Relaxed structures: Hf4ZrN5

Films of Hf4ZrN5 with (010) faces were cut to different thicknesses. Each has the bulk's composition, and bare surfaces. The in-plane lattice was held at the bulk's, and all atoms relaxed.

The (010) surface of Hf4ZrN5 (Immm), 4.5 Å film, relaxed in PBE (VASP):
20
Lattice="16.1018 0 0 0 3.2119 0 0 0 15.2727" pbc="T T F"
N 1.676 0 6.429
N 8.051 0 6.41
N 14.425 0 6.429
N 4.851 0 6.538
N 11.25 0 6.538
Zr 0 1.606 6.54
Hf 3.222 1.606 6.552
Hf 6.479 1.606 6.616
Hf 9.623 1.606 6.616
Hf 12.88 1.606 6.552
Hf 1.572 0 8.657
Hf 4.829 0 8.721
Zr 8.051 0 8.733
Hf 11.273 0 8.721
Hf 14.529 0 8.657
N 3.199 1.606 8.734
N 12.902 1.606 8.734
N 6.375 1.606 8.844
N 9.727 1.606 8.844
N 0 1.606 8.862

The (010) surface of Hf4ZrN5 (Immm), 9.1 Å film, relaxed in PBE (VASP):
40
Lattice="16.1018 0 0 0 3.2119 0 0 0 19.818" pbc="T T F"
N 1.675 0 6.442
N 8.051 0 6.429
N 14.427 0 6.442
N 4.849 0 6.485
N 11.252 0 6.485
Zr 0 1.606 6.545
Hf 3.23 1.606 6.606
Hf 6.459 1.606 6.637
Hf 9.643 1.606 6.637
Hf 12.872 1.606 6.606
N 0 1.606 8.693
N 3.213 1.606 8.716
N 12.889 1.606 8.716
Hf 1.591 0 8.786
Hf 4.823 0 8.825
Zr 8.051 0 8.822
Hf 11.278 0 8.825
Hf 14.511 0 8.786
N 6.387 1.606 8.756
N 9.715 1.606 8.756
Zr 0 1.606 10.996
Hf 3.227 1.606 10.993
Hf 6.46 1.606 11.032
Hf 9.642 1.606 11.032
Hf 12.874 1.606 10.993
N 1.664 0 11.062
N 4.838 0 11.102
N 8.051 0 11.125
N 11.264 0 11.102
N 14.438 0 11.062
Hf 1.592 0 13.181
Hf 4.821 0 13.212
Hf 11.281 0 13.212
Hf 14.51 0 13.181
Zr 8.051 0 13.273
N 3.201 1.606 13.333
N 12.9 1.606 13.333
N 0 1.606 13.389
N 6.376 1.606 13.376
N 9.726 1.606 13.376
